Relaxed structures: InP

Biaxial strain was applied to InP in the (001) plane. Positive strain is tensile. The atoms and the rest of the lattice relaxed, so that the only stress is the imposed one.

InP (F-43m), -3% biaxial strain in the (001) plane, relaxed in PBEsol (GPAW):
{"group": "I-4m2", "cell": {"a": 4.026, "c": 6.062}, "sites": [["In", "2a", 0, 0, 0], ["P", "2c", 0, 0.5, 0.25]]}

InP (F-43m), +3% biaxial strain in the (001) plane, relaxed in PBEsol (GPAW):
{"group": "I-4m2", "cell": {"a": 4.275, "c": 5.667}, "sites": [["In", "2a", 0, 0, 0], ["P", "2d", 0, 0.5, 0.75]]}

InP (F-43m), +3% biaxial strain in the (001) plane, other dimensions held, relaxed in PBEsol (GPAW):
{"group": "I-4m2", "cell": {"a": 4.275, "c": 5.87}, "sites": [["In", "2a", 0, 0, 0], ["P", "2d", 0, 0.5, 0.75]]}
